Relaxed structures: NiAl

In NiAl, one Ni atom in 16 was replaced by Mn or Ag. All runs used one cell of 32 atoms, in which the atoms and the lattice relaxed.

NiAl (Pm-3m), relaxed in AM05 (VASP):
{"group": "Pm-3m", "cell": {"a": 2.861}, "sites": [["Al", "1b", 0.5, 0.5, 0.5], ["Ni", "1a", 0, 0, 0]]}

NiAl (Pm-3m), relaxed in MS1 (VASP):
{"group": "Pm-3m", "cell": {"a": 2.863}, "sites": [["Al", "1b", 0.5, 0.5, 0.5], ["Ni", "1a", 0, 0, 0]]}

Mn substituting for Ni in NiAl (Pm-3m), 1 in 16, relaxed in r2SCAN (our DFT code):
{"group": "Fm-3m", "cell": {"a": 11.46}, "sites": [["Al", "32f", 0.1246, 0.1246, 0.3754], ["Al", "32f", 0.1246, 0.1246, 0.1246], ["Mn", "4a", 0, 0, 0], ["Ni", "4b", 0, 0, 0.5], ["Ni", "8c", 0.25, 0.25, 0.25], ["Ni", "24d", 0, 0.25, 0.25], ["Ni", "24e", 0, 0, 0.2487]]}

Mn substituting for Ni in NiAl (Pm-3m), 1 in 16, relaxed in PBEsol (our DFT code):
{"group": "Fm-3m", "cell": {"a": 11.455}, "sites": [["Al", "32f", 0.1245, 0.1245, 0.3755], ["Al", "32f", 0.1248, 0.1248, 0.1248], ["Mn", "4a", 0, 0, 0], ["Ni", "4b", 0, 0, 0.5], ["Ni", "8c", 0.25, 0.25, 0.25], ["Ni", "24d", 0, 0.25, 0.25], ["Ni", "24e", 0, 0, 0.2483]]}

Mn substituting for Ni in NiAl (Pm-3m), 1 in 16, relaxed in AM05 (VASP):
{"group": "Fm-3m", "cell": {"a": 11.453}, "sites": [["Al", "32f", 0.1245, 0.1245, 0.3755], ["Al", "32f", 0.1247, 0.1247, 0.1247], ["Mn", "4a", 0, 0, 0], ["Ni", "4b", 0, 0, 0.5], ["Ni", "8c", 0.25, 0.25, 0.25], ["Ni", "24d", 0, 0.25, 0.25], ["Ni", "24e", 0, 0, 0.2483]]}

Mn substituting for Ni in NiAl (Pm-3m), 1 in 16, relaxed in r2SCAN+rVV10 (our DFT code):
{"group": "Fm-3m", "cell": {"a": 11.435}, "sites": [["Al", "32f", 0.1246, 0.1246, 0.3754], ["Al", "32f", 0.1247, 0.1247, 0.1247], ["Mn", "4a", 0, 0, 0], ["Ni", "4b", 0, 0, 0.5], ["Ni", "8c", 0.25, 0.25, 0.25], ["Ni", "24d", 0, 0.25, 0.25], ["Ni", "24e", 0, 0, 0.2488]]}

Mn substituting for Ni in NiAl (Pm-3m), 1 in 16, relaxed in MS1 (VASP):
{"group": "Fm-3m", "cell": {"a": 11.461}, "sites": [["Al", "32f", 0.1248, 0.1248, 0.3752], ["Al", "32f", 0.1249, 0.1249, 0.1249], ["Mn", "4a", 0, 0, 0], ["Ni", "4b", 0, 0, 0.5], ["Ni", "8c", 0.25, 0.25, 0.25], ["Ni", "24d", 0, 0.25, 0.25], ["Ni", "24e", 0, 0, 0.2489]]}

Mn substituting for Ni in NiAl (Pm-3m), 1 in 16, relaxed in HSE06 (our DFT code):
{"group": "Fm-3m", "cell": {"a": 11.465}, "sites": [["Al", "32f", 0.1244, 0.1244, 0.1244], ["Al", "32f", 0.1246, 0.1246, 0.3754], ["Mn", "4a", 0, 0, 0], ["Ni", "4b", 0, 0, 0.5], ["Ni", "8c", 0.25, 0.25, 0.25], ["Ni", "24d", 0, 0.25, 0.25], ["Ni", "24e", 0, 0, 0.2487]]}

Ag substituting for Ni in NiAl (Pm-3m), 1 in 16, relaxed in r2SCAN (our DFT code):
{"group": "Fm-3m", "cell": {"a": 11.535}, "sites": [["Ag", "4a", 0, 0, 0], ["Al", "32f", 0.1244, 0.1244, 0.3756], ["Al", "32f", 0.1295, 0.1295, 0.1295], ["Ni", "4b", 0, 0, 0.5], ["Ni", "8c", 0.25, 0.25, 0.25], ["Ni", "24d", 0, 0.25, 0.25], ["Ni", "24e", 0, 0, 0.2508]]}

Ag substituting for Ni in NiAl (Pm-3m), 1 in 16, relaxed in PBEsol (our DFT code):
{"group": "Fm-3m", "cell": {"a": 11.528}, "sites": [["Ag", "4a", 0, 0, 0], ["Al", "32f", 0.1244, 0.1244, 0.3756], ["Al", "32f", 0.1294, 0.1294, 0.1294], ["Ni", "4b", 0, 0, 0.5], ["Ni", "8c", 0.25, 0.25, 0.25], ["Ni", "24d", 0, 0.25, 0.25], ["Ni", "24e", 0, 0, 0.2505]]}

Ag substituting for Ni in NiAl (Pm-3m), 1 in 16, relaxed in AM05 (VASP):
{"group": "Fm-3m", "cell": {"a": 11.524}, "sites": [["Ag", "4a", 0, 0, 0], ["Al", "32f", 0.1244, 0.1244, 0.3756], ["Al", "32f", 0.1294, 0.1294, 0.1294], ["Ni", "4b", 0, 0, 0.5], ["Ni", "8c", 0.25, 0.25, 0.25], ["Ni", "24d", 0, 0.25, 0.25], ["Ni", "24e", 0, 0, 0.2504]]}

Ag substituting for Ni in NiAl (Pm-3m), 1 in 16, relaxed in r2SCAN+rVV10 (our DFT code):
{"group": "Fm-3m", "cell": {"a": 11.509}, "sites": [["Ag", "4a", 0, 0, 0], ["Al", "32f", 0.1244, 0.1244, 0.3756], ["Al", "32f", 0.1295, 0.1295, 0.1295], ["Ni", "4b", 0, 0, 0.5], ["Ni", "8c", 0.25, 0.25, 0.25], ["Ni", "24d", 0, 0.25, 0.25], ["Ni", "24e", 0, 0, 0.2507]]}

Ag substituting for Ni in NiAl (Pm-3m), 1 in 16, relaxed in MS1 (VASP):
{"group": "Fm-3m", "cell": {"a": 11.535}, "sites": [["Ag", "4a", 0, 0, 0], ["Al", "32f", 0.1244, 0.1244, 0.3756], ["Al", "32f", 0.1293, 0.1293, 0.1293], ["Ni", "4b", 0, 0, 0.5], ["Ni", "8c", 0.25, 0.25, 0.25], ["Ni", "24d", 0, 0.25, 0.25], ["Ni", "24e", 0, 0, 0.2511]]}

Ag substituting for Ni in NiAl (Pm-3m), 1 in 16, relaxed in HSE06 (our DFT code):
{"group": "Fm-3m", "cell": {"a": 11.546}, "sites": [["Ag", "4a", 0, 0, 0], ["Al", "32f", 0.1243, 0.1243, 0.3757], ["Al", "32f", 0.1299, 0.1299, 0.1299], ["Ni", "4b", 0, 0, 0.5], ["Ni", "8c", 0.25, 0.25, 0.25], ["Ni", "24d", 0, 0.25, 0.25], ["Ni", "24e", 0, 0, 0.2504]]}
